Relaxed structures: YSi2

Biaxial strain was applied to YSi2 in the (001) plane. Positive strain is tensile. The atoms and the rest of the lattice relaxed, so that the only stress is the imposed one.

YSi2 (I41/amd), +0.5% biaxial strain in the (001) plane, relaxed in r2SCAN (our DFT code):
{"group": "I4_1/amd", "origin": 2, "cell": {"a": 3.997, "c": 14.449}, "sites": [["Si", "8e", 0, 0.25, 0.7924], ["Y", "4b", 0, 0.25, 0.375]]}

YSi2 (I41/amd), +0.5% biaxial strain in the (001) plane, relaxed in PBEsol (our DFT code):
{"group": "I4_1/amd", "origin": 2, "cell": {"a": 3.936, "c": 14.535}, "sites": [["Si", "8e", 0, 0.25, 0.7931], ["Y", "4b", 0, 0.25, 0.375]]}

YSi2 (I41/amd), +0.5% biaxial strain in the (001) plane, relaxed in rev-vdW-DF2 (VASP):
{"group": "I4_1/amd", "origin": 2, "cell": {"a": 3.937, "c": 14.823}, "sites": [["Si", "8e", 0, 0.25, 0.7936], ["Y", "4b", 0, 0.25, 0.375]]}

YSi2 (I41/amd), +0.5% biaxial strain in the (001) plane, relaxed in r2SCAN-L (VASP):
{"group": "I4_1/amd", "origin": 2, "cell": {"a": 3.972, "c": 14.538}, "sites": [["Si", "8e", 0, 0.25, 0.7928], ["Y", "4b", 0, 0.25, 0.375]]}

YSi2 (I41/amd), +0.5% biaxial strain in the (001) plane, relaxed in HISS (our DFT code):
{"group": "I4_1/amd", "origin": 2, "cell": {"a": 3.923, "c": 14.814}, "sites": [["Si", "8e", 0, 0.25, 0.7931], ["Y", "4b", 0, 0.25, 0.375]]}

YSi2 (I41/amd), +0.5% biaxial strain in the (001) plane, relaxed in HSE06 (our DFT code):
{"group": "I4_1/amd", "origin": 2, "cell": {"a": 3.93, "c": 14.907}, "sites": [["Si", "8e", 0, 0.25, 0.7934], ["Y", "4b", 0, 0.25, 0.375]]}

YSi2 (I41/amd), +1% biaxial strain in the (001) plane, relaxed in r2SCAN (our DFT code):
{"group": "I4_1/amd", "origin": 2, "cell": {"a": 4.017, "c": 14.338}, "sites": [["Si", "8e", 0, 0.25, 0.7921], ["Y", "4b", 0, 0.25, 0.375]]}

YSi2 (I41/amd), +1% biaxial strain in the (001) plane, relaxed in PBEsol (our DFT code):
{"group": "I4_1/amd", "origin": 2, "cell": {"a": 3.955, "c": 14.44}, "sites": [["Si", "8e", 0, 0.25, 0.7929], ["Y", "4b", 0, 0.25, 0.375]]}

YSi2 (I41/amd), +1% biaxial strain in the (001) plane, relaxed in rev-vdW-DF2 (VASP):
{"group": "I4_1/amd", "origin": 2, "cell": {"a": 3.957, "c": 14.701}, "sites": [["Si", "8e", 0, 0.25, 0.7933], ["Y", "4b", 0, 0.25, 0.375]]}

YSi2 (I41/amd), +1% biaxial strain in the (001) plane, relaxed in r2SCAN-L (VASP):
{"group": "I4_1/amd", "origin": 2, "cell": {"a": 3.992, "c": 14.425}, "sites": [["Si", "8e", 0, 0.25, 0.7925], ["Y", "4b", 0, 0.25, 0.375]]}

YSi2 (I41/amd), +1% biaxial strain in the (001) plane, relaxed in HISS (our DFT code):
{"group": "I4_1/amd", "origin": 2, "cell": {"a": 3.942, "c": 14.628}, "sites": [["Si", "8e", 0, 0.25, 0.7926], ["Y", "4b", 0, 0.25, 0.375]]}

YSi2 (I41/amd), +1% biaxial strain in the (001) plane, relaxed in HSE06 (our DFT code):
{"group": "I4_1/amd", "origin": 2, "cell": {"a": 3.95, "c": 14.737}, "sites": [["Si", "8e", 0, 0.25, 0.7929], ["Y", "4b", 0, 0.25, 0.375]]}

YSi2 (I41/amd), +1.5% biaxial strain in the (001) plane, relaxed in r2SCAN (our DFT code):
{"group": "I4_1/amd", "origin": 2, "cell": {"a": 4.037, "c": 14.209}, "sites": [["Si", "8e", 0, 0.25, 0.7918], ["Y", "4b", 0, 0.25, 0.375]]}

YSi2 (I41/amd), +1.5% biaxial strain in the (001) plane, relaxed in PBEsol (our DFT code):
{"group": "I4_1/amd", "origin": 2, "cell": {"a": 3.975, "c": 14.345}, "sites": [["Si", "8e", 0, 0.25, 0.7926], ["Y", "4b", 0, 0.25, 0.375]]}

YSi2 (I41/amd), +1.5% biaxial strain in the (001) plane, relaxed in rev-vdW-DF2 (VASP):
{"group": "I4_1/amd", "origin": 2, "cell": {"a": 3.976, "c": 14.6}, "sites": [["Si", "8e", 0, 0.25, 0.793], ["Y", "4b", 0, 0.25, 0.375]]}

YSi2 (I41/amd), +1.5% biaxial strain in the (001) plane, relaxed in r2SCAN-L (VASP):
{"group": "I4_1/amd", "origin": 2, "cell": {"a": 4.011, "c": 14.301}, "sites": [["Si", "8e", 0, 0.25, 0.7922], ["Y", "4b", 0, 0.25, 0.375]]}

YSi2 (I41/amd), +1.5% biaxial strain in the (001) plane, relaxed in HISS (our DFT code):
{"group": "I4_1/amd", "origin": 2, "cell": {"a": 3.962, "c": 14.517}, "sites": [["Si", "8e", 0, 0.25, 0.7924], ["Y", "4b", 0, 0.25, 0.375]]}

YSi2 (I41/amd), +1.5% biaxial strain in the (001) plane, relaxed in HSE06 (our DFT code):
{"group": "I4_1/amd", "origin": 2, "cell": {"a": 3.969, "c": 14.624}, "sites": [["Si", "8e", 0, 0.25, 0.7927], ["Y", "4b", 0, 0.25, 0.375]]}

YSi2 (I41/amd), +1.5% biaxial strain in the (001) plane, other dimensions held, relaxed in r2SCAN (our DFT code):
{"group": "I4_1/amd", "origin": 2, "cell": {"a": 4.037, "c": 14.553}, "sites": [["Si", "8e", 0, 0.25, 0.7924], ["Y", "4b", 0, 0.25, 0.375]]}

YSi2 (I41/amd), +1.5% biaxial strain in the (001) plane, other dimensions held, relaxed in PBEsol (our DFT code):
{"group": "I4_1/amd", "origin": 2, "cell": {"a": 3.975, "c": 14.639}, "sites": [["Si", "8e", 0, 0.25, 0.7931], ["Y", "4b", 0, 0.25, 0.375]]}

YSi2 (I41/amd), +1.5% biaxial strain in the (001) plane, other dimensions held, relaxed in rev-vdW-DF2 (VASP):
{"group": "I4_1/amd", "origin": 2, "cell": {"a": 3.976, "c": 14.932}, "sites": [["Si", "8e", 0, 0.25, 0.7936], ["Y", "4b", 0, 0.25, 0.375]]}

YSi2 (I41/amd), +1.5% biaxial strain in the (001) plane, other dimensions held, relaxed in r2SCAN-L (VASP):
{"group": "I4_1/amd", "origin": 2, "cell": {"a": 4.011, "c": 14.643}, "sites": [["Si", "8e", 0, 0.25, 0.7928], ["Y", "4b", 0, 0.25, 0.375]]}

YSi2 (I41/amd), +1.5% biaxial strain in the (001) plane, other dimensions held, relaxed in HISS (our DFT code):
{"group": "I4_1/amd", "origin": 2, "cell": {"a": 3.962, "c": 14.898}, "sites": [["Si", "8e", 0, 0.25, 0.793], ["Y", "4b", 0, 0.25, 0.375]]}

YSi2 (I41/amd), +1.5% biaxial strain in the (001) plane, other dimensions held, relaxed in HSE06 (our DFT code):
{"group": "I4_1/amd", "origin": 2, "cell": {"a": 3.969, "c": 14.986}, "sites": [["Si", "8e", 0, 0.25, 0.7933], ["Y", "4b", 0, 0.25, 0.375]]}
